Relaxed structures: Sc2GeTe

In Sc2GeTe, every Ge atom was replaced by Si or Sn. Each began in the structure of Sc2GeTe, and the atoms and the lattice relaxed within its symmetry.

Sc2GeTe (R3m), relaxed in revTPSS (VASP):
{"group": "R3m", "cell": {"a": 3.969, "c": 20.224}, "sites": [["Ge", "3a", 0, 0, 0.4073], ["Sc", "3a", 0, 0, 0.8097], ["Sc", "3a", 0, 0, 0.9999], ["Te", "3a", 0, 0, 0.2371]]}

Sc2GeTe (R3m), relaxed in MS0 (VASP):
{"group": "R3m", "cell": {"a": 4.013, "c": 20.272}, "sites": [["Ge", "3a", 0, 0, 0.4069], ["Sc", "3a", 0, 0, 0.0002], ["Sc", "3a", 0, 0, 0.8097], ["Te", "3a", 0, 0, 0.2372]]}

Sc2GeTe (R3m), relaxed in HISS (our DFT code):
{"group": "R3m", "cell": {"a": 3.994, "c": 20.467}, "sites": [["Ge", "3a", 0, 0, 0.4073], ["Sc", "3a", 0, 0, 0.0008], ["Sc", "3a", 0, 0, 0.8089], ["Te", "3a", 0, 0, 0.237]]}

Sc2GeTe (R3m), relaxed in HSE06 (our DFT code):
{"group": "R3m", "cell": {"a": 4.001, "c": 20.384}, "sites": [["Ge", "3a", 0, 0, 0.4073], ["Sc", "3a", 0, 0, 0.0004], ["Sc", "3a", 0, 0, 0.8092], ["Te", "3a", 0, 0, 0.237]]}

Sc2SiTe (R3m), relaxed in PBEsol (our DFT code):
{"group": "R3m", "cell": {"a": 3.944, "c": 19.94}, "sites": [["Sc", "3a", 0, 0, 0.1905], ["Sc", "3a", 0, 0, 0.9999], ["Si", "3a", 0, 0, 0.5928], ["Te", "3a", 0, 0, 0.7628]]}

Sc2SiTe (R3m), relaxed in LDA (GPAW):
{"group": "R3m", "cell": {"a": 3.901, "c": 19.717}, "sites": [["Sc", "3a", 0, 0, 0.0003], ["Sc", "3a", 0, 0, 0.1901], ["Si", "3a", 0, 0, 0.5928], ["Te", "3a", 0, 0, 0.7628]]}

Sc2SiTe (R3m), relaxed in revTPSS (VASP):
{"group": "R3m", "cell": {"a": 3.967, "c": 20.179}, "sites": [["Sc", "3a", 0, 0, 0.0004], ["Sc", "3a", 0, 0, 0.8091], ["Si", "3a", 0, 0, 0.4072], ["Te", "3a", 0, 0, 0.2373]]}

Sc2SiTe (R3m), relaxed in MS0 (VASP):
{"group": "R3m", "cell": {"a": 4.022, "c": 20.189}, "sites": [["Sc", "3a", 0, 0, 0.1911], ["Sc", "3a", 0, 0, 0.9993], ["Si", "3a", 0, 0, 0.5929], ["Te", "3a", 0, 0, 0.7627]]}

Sc2SiTe (R3m), relaxed in HISS (our DFT code):
{"group": "R3m", "cell": {"a": 3.983, "c": 20.315}, "sites": [["Sc", "3a", 0, 0, 0.1915], ["Sc", "3a", 0, 0, 0.999], ["Si", "3a", 0, 0, 0.5928], ["Te", "3a", 0, 0, 0.7628]]}

Sc2SiTe (R3m), relaxed in HSE06 (our DFT code):
{"group": "R3m", "cell": {"a": 3.987, "c": 20.229}, "sites": [["Sc", "3a", 0, 0, 0.1913], ["Sc", "3a", 0, 0, 0.9992], ["Si", "3a", 0, 0, 0.5928], ["Te", "3a", 0, 0, 0.7627]]}

Sc2SnTe (R3m), relaxed in PBEsol (our DFT code):
{"group": "R3m", "cell": {"a": 4.061, "c": 21.029}, "sites": [["Sc", "3a", 0, 0, 0.0067], ["Sc", "3a", 0, 0, 0.183], ["Sn", "3a", 0, 0, 0.5928], ["Te", "3a", 0, 0, 0.7635]]}

Sc2SnTe (R3m), relaxed in LDA (GPAW):
{"group": "R3m", "cell": {"a": 3.978, "c": 21.037}, "sites": [["Sc", "3a", 0, 0, 0.818], ["Sc", "3a", 0, 0, 0.9923], ["Sn", "3a", 0, 0, 0.4071], ["Te", "3a", 0, 0, 0.2366]]}

Sc2SnTe (R3m), relaxed in revTPSS (VASP):
{"group": "R3m", "cell": {"a": 4.071, "c": 21.298}, "sites": [["Sc", "3a", 0, 0, 0.8167], ["Sc", "3a", 0, 0, 0.9936], ["Sn", "3a", 0, 0, 0.4071], ["Te", "3a", 0, 0, 0.2366]]}

Sc2SnTe (R3m), relaxed in MS0 (VASP):
{"group": "R3m", "cell": {"a": 4.134, "c": 21.107}, "sites": [["Sc", "3a", 0, 0, 0.0056], ["Sc", "3a", 0, 0, 0.1841], ["Sn", "3a", 0, 0, 0.5928], ["Te", "3a", 0, 0, 0.7635]]}

Sc2SnTe (R3m), relaxed in HISS (our DFT code):
{"group": "R3m", "cell": {"a": 4.141, "c": 21.128}, "sites": [["Sc", "3a", 0, 0, 0.0042], ["Sc", "3a", 0, 0, 0.1852], ["Sn", "3a", 0, 0, 0.5928], ["Te", "3a", 0, 0, 0.7638]]}

Sc2SnTe (R3m), relaxed in HSE06 (our DFT code):
{"group": "R3m", "cell": {"a": 4.142, "c": 21.06}, "sites": [["Sc", "3a", 0, 0, 0.8152], ["Sc", "3a", 0, 0, 0.9952], ["Sn", "3a", 0, 0, 0.4072], ["Te", "3a", 0, 0, 0.2363]]}

Sc2SiTe (R3m), held on the lattice of Sc2GeTe, relaxed in r2SCAN (our DFT code):
{"group": "R3m", "cell": {"a": 4.005, "c": 20.412}, "sites": [["Sc", "3a", 0, 0, 0.0008], ["Sc", "3a", 0, 0, 0.8089], ["Si", "3a", 0, 0, 0.4071], ["Te", "3a", 0, 0, 0.2372]]}

Sc2SiTe (R3m), held on the lattice of Sc2GeTe, relaxed in PBEsol (our DFT code):
{"group": "R3m", "cell": {"a": 3.96, "c": 20.06}, "sites": [["Sc", "3a", 0, 0, 0.1906], ["Sc", "3a", 0, 0, 0.9998], ["Si", "3a", 0, 0, 0.5928], ["Te", "3a", 0, 0, 0.7628]]}

Sc2SiTe (R3m), held on the lattice of Sc2GeTe, relaxed in LDA (GPAW):
{"group": "R3m", "cell": {"a": 3.914, "c": 19.816}, "sites": [["Sc", "3a", 0, 0, 0.0002], ["Sc", "3a", 0, 0, 0.1902], ["Si", "3a", 0, 0, 0.5928], ["Te", "3a", 0, 0, 0.7628]]}

Sc2SiTe (R3m), held on the lattice of Sc2GeTe, relaxed in revTPSS (VASP):
{"group": "R3m", "cell": {"a": 3.969, "c": 20.222}, "sites": [["Sc", "3a", 0, 0, 0.0005], ["Sc", "3a", 0, 0, 0.8091], ["Si", "3a", 0, 0, 0.4072], ["Te", "3a", 0, 0, 0.2373]]}

Sc2SiTe (R3m), held on the lattice of Sc2GeTe, relaxed in MS0 (VASP):
{"group": "R3m", "cell": {"a": 4.013, "c": 20.271}, "sites": [["Sc", "3a", 0, 0, 0.1911], ["Sc", "3a", 0, 0, 0.9993], ["Si", "3a", 0, 0, 0.593], ["Te", "3a", 0, 0, 0.7627]]}

Sc2SiTe (R3m), held on the lattice of Sc2GeTe, relaxed in HISS (our DFT code):
{"group": "R3m", "cell": {"a": 3.995, "c": 20.46}, "sites": [["Sc", "3a", 0, 0, 0.0012], ["Sc", "3a", 0, 0, 0.8084], ["Si", "3a", 0, 0, 0.4072], ["Te", "3a", 0, 0, 0.2372]]}

Sc2SiTe (R3m), held on the lattice of Sc2GeTe, relaxed in HSE06 (our DFT code):
{"group": "R3m", "cell": {"a": 4.001, "c": 20.384}, "sites": [["Sc", "3a", 0, 0, 0.1914], ["Sc", "3a", 0, 0, 0.9991], ["Si", "3a", 0, 0, 0.5928], ["Te", "3a", 0, 0, 0.7627]]}
